Relaxed structures: LaVO4

In LaVO4, a fraction x of the La atoms was replaced by Sc. Every composition used one cell of 12 atoms with 2 of these sites, and the atoms and the lattice relaxed.

LaScV2O8 (I-4m2), relaxed in r2SCAN (VASP):
{"group": "I-4m2", "cell": {"a": 7.164, "c": 6.313}, "sites": [["La", "2a", 0, 0, 0], ["O", "8i", 0, 0.1925, 0.3366], ["O", "8i", 0, 0.3251, 0.9338], ["Sc", "2c", 0, 0.5, 0.25], ["V", "2b", 0, 0, 0.5], ["V", "2d", 0, 0.5, 0.75]]}

ScVO4 (I41/amd), relaxed in vdW-DF-cx (SIESTA):
{"group": "I4_1/amd", "origin": 2, "cell": {"a": 6.778, "c": 6.125}, "sites": [["O", "16h", 0, 0.056, 0.696], ["Sc", "4b", 0, 0.25, 0.375], ["V", "4a", 0, 0.25, 0.875]]}
